Cubic Ba3La from first principles

Ba3La was derived from Ba3Sr (Fm-3m) by replacing Sr by La.

Structure relaxed by r2SCAN in our DFT code. Relaxed separately: the hybrid HSE06 (our DFT code), PBEsol (our DFT code) and the machine-learned potential PET-OMat-S.

Computing times, on virtual CPUs of a shared Intel Xeon server
Method | k-points | One run
r2SCAN (our DFT code) | 7×7×7 | 28 s on 1 CPU
PBEsol (our DFT code) | 7×7×7 | 14 s on 1 CPU
rMS-RPBEl (VASP) | 7×7×7 | not given
MS2 (GPAW) | 7×7×7 | not given
HSE06 (our DFT code) | 6×6×6 | 52 s on 4 CPUs
PET-OMat-S | n/a | 1.1 s on 1 CPU
One run is the wall time to compute the 4-atom cell from scratch, at fixed geometry with those k-points, plus any analysis of its bands, orbitals and charges, which differs between methods.

The resistivity is only the part that phonons cause in a perfect, ordered crystal, by the Boltzmann equation with harmonic phonons and no thermal expansion. In tests, half of 74 compounds measured 1.1 to 2 times r2SCAN's value, or 1.2 to 2.1 times PBEsol's, in part from their defects. A quarter measured more, carbides often several times as much, and a few about a third less than was computed. HSE06 tends to make a metal's bands too wide and its moments too large, so a GGA is often nearer to measurement. The density of states is a broadened average over interpolated bands, and can be 20% or more from the value at the Fermi level itself.

{"space_group": "Fm-3m (No. 225)", "abc_angstrom": [9.597, 9.597, 9.597], "angles": [90, 90, 90], "sites": [["La", "4b", 0, 0, 0.5], ["Ba", "4a", 0, 0, 0], ["Ba", "8c", 0.25, 0.25, 0.25]]}

Property | r2SCAN | HSE06 | PBEsol | PET-OMat-S
Formation energy (eV/atom) | 0.154 | 0.161 | 0.163 | 0.170
Volume per atom (Å³) | 55.25 | 56.67 | 49.47 | 55.15
Resistivity from phonons at 300 K (mean over directions), in μΩ cm | 51.0 | n/a | 41.9 | n/a
Bulk modulus (GPa) | n/a | 12 | 13 | 14
Density of states at E_F (states/eV per atom) | 1.09 | 0.93 | 1.10 | n/a
Shear modulus (GPa) | n/a | 9 | 10 | 6
Debye temperature from elasticity (K) | n/a | 128 | 131 | 106

It has no band gap in r2SCAN, and the states at the Fermi level are mainly La d and Ba d. It has none in HSE06 either.

At 0 K, r2SCAN finds no imaginary vibration in a supercell of 32 atoms. In r2SCAN it is unstable against its elements.